Trigonal AcCuTeO6 from first principles

The starting structure is a calculated one from the Alexandria database (agm005077671).

Method
The geometry is from HSE06 (our DFT code, 590 eV cutoff) under symmetry constraints. Single-point runs followed with PBEsol+SOC (VASP). Values from r2SCAN (our DFT code) and the machine-learned potential MACE-MPA-0 follow a separate relaxation.

Computing times, on virtual CPUs of a shared Intel Xeon server
Method | k-points | One run
HSE06 (our DFT code) | 3×3×3 | 4.3 min on 2 CPUs
r2SCAN (our DFT code) | 6×6×5 | 3.4 min on 2 CPUs
PBEsol+SOC (VASP) | 6×6×5 | not given
mBEEF (VASP) | 6×6×5 | not given
r2SCAN+rVV10 (our DFT code) | 6×6×5 | 1.7 min on 2 CPUs
PBEsol0 (VASP) | 4×4×3 | not given
MACE-MPA-0 | n/a | under 1 s on 1 CPU
One run is the wall time to compute the 9-atom cell from scratch, at fixed geometry with those k-points, plus any analysis of its bands, orbitals and charges, which differs between methods. Semilocal runs correct the energies, forces and stresses of HSE06 (our DFT code) for a coarse k-mesh, and a single run's time leaves them out.

The HSE06 k-mesh is coarse, which can put its gap about 0.05 eV off. Bulk AcCuTeO6 was computed with parallel spins. At its relaxed geometry under PBEsol, the lower of two antiparallel starts ends within 15 meV per magnetic atom, so the true order is left open.

Properties
Property | Method and value
Band gap (eV) | HSE06 gives 2.60, r2SCAN gives 1.11, PBEsol+SOC gives 0.33
Formation energy (eV/atom) | HSE06 gives −1.649, r2SCAN gives −1.823, MACE-MPA-0 gives −1.790
Spin moment per atom (μB) | HSE06 gives 0.22, r2SCAN gives 0.22, PBEsol+SOC gives 0.22
Volume per atom (Å³) | HSE06 gives 13.80, r2SCAN gives 13.91, MACE-MPA-0 gives 14.27
Bulk modulus (GPa) | MACE-MPA-0 gives 112
Harmonic-mean electron mass (m_e) | r2SCAN gives 1.504
Shear modulus (GPa) | MACE-MPA-0 gives 40

Stability
At 0 K, HSE06 finds no imaginary vibration at the zone centre.

Structure
The crystal is trigonal (P312). Its primitive cell in fractional coordinates:
a, b, c = 5.157, 5.157, 5.394 Å; α, β, γ = 90°, 90°, 120°
O 0.3427 0.0492 0.7981
O 0.9508 0.2935 0.7981
O 0.7065 0.6573 0.7981
O 0.9508 0.6573 0.2019
O 0.7065 0.0492 0.2019
O 0.3427 0.2935 0.2019
Cu 0 0 0
Te 0.6667 0.3333 0
Ac 0.3333 0.6667 0.5

Ac has 6 O at 2.53 Å; Cu has 6 O at 1.98 Å; Te has 6 O at 1.92 Å.